Relaxed structures: In2PAs

In In2PAs, one In atom in 18 (next to 3 As and 1 P) was replaced by Ge or Sn. All runs used one cell of 36 atoms, in which the atoms and the lattice relaxed.

Ge substituting for In (next to 3 As and 1 P) in In2PAs (P3m1), 1 in 18, relaxed in PBE (GPAW):
{"group": "R3m", "cell": {"a": 12.84, "c": 20.942}, "sites": [["As", "9b", 0.1073, 0.2147, 0.15], ["As", "9b", 0.1103, 0.2207, 0.8217], ["As", "9b", 0.1109, 0.2219, 0.4859], ["Ge", "3a", 0, 0, 0.1099], ["In", "3a", 0, 0, 0.4415], ["In", "3a", 0, 0, 0.7753], ["In", "9b", 0.1104, 0.2208, 0.2792], ["In", "9b", 0.1108, 0.2216, 0.6132], ["In", "9b", 0.1111, 0.2221, 0.9498], ["In", "18c", 0.001, 0.3322, 0.7751], ["P", "3a", 0, 0, 0.3185], ["P", "3a", 0, 0, 0.6523], ["P", "3a", 0, 0, 0.9925], ["P", "18c", 0.0013, 0.3339, 0.3184]]}

Sn substituting for In (next to 3 As and 1 P) in In2PAs (P3m1), 1 in 18, relaxed in PBE (GPAW):
{"group": "R3m", "cell": {"a": 12.91, "c": 20.976}, "sites": [["As", "9b", 0.1079, 0.5539, 0.8193], ["As", "9b", 0.1106, 0.2212, 0.4858], ["As", "9b", 0.1106, 0.2213, 0.8206], ["In", "3a", 0, 0, 0.4409], ["In", "3a", 0, 0, 0.7752], ["In", "9b", 0.1096, 0.5548, 0.6153], ["In", "9b", 0.1106, 0.2213, 0.6135], ["In", "9b", 0.1111, 0.5555, 0.9482], ["In", "18c", 0.0029, 0.3354, 0.4415], ["P", "3a", 0, 0, 0.3176], ["P", "3a", 0, 0, 0.6519], ["P", "3a", 0, 0, 0.9866], ["P", "18c", 0.0001, 0.3325, 0.6516], ["Sn", "3a", 0, 0, 0.1109]]}
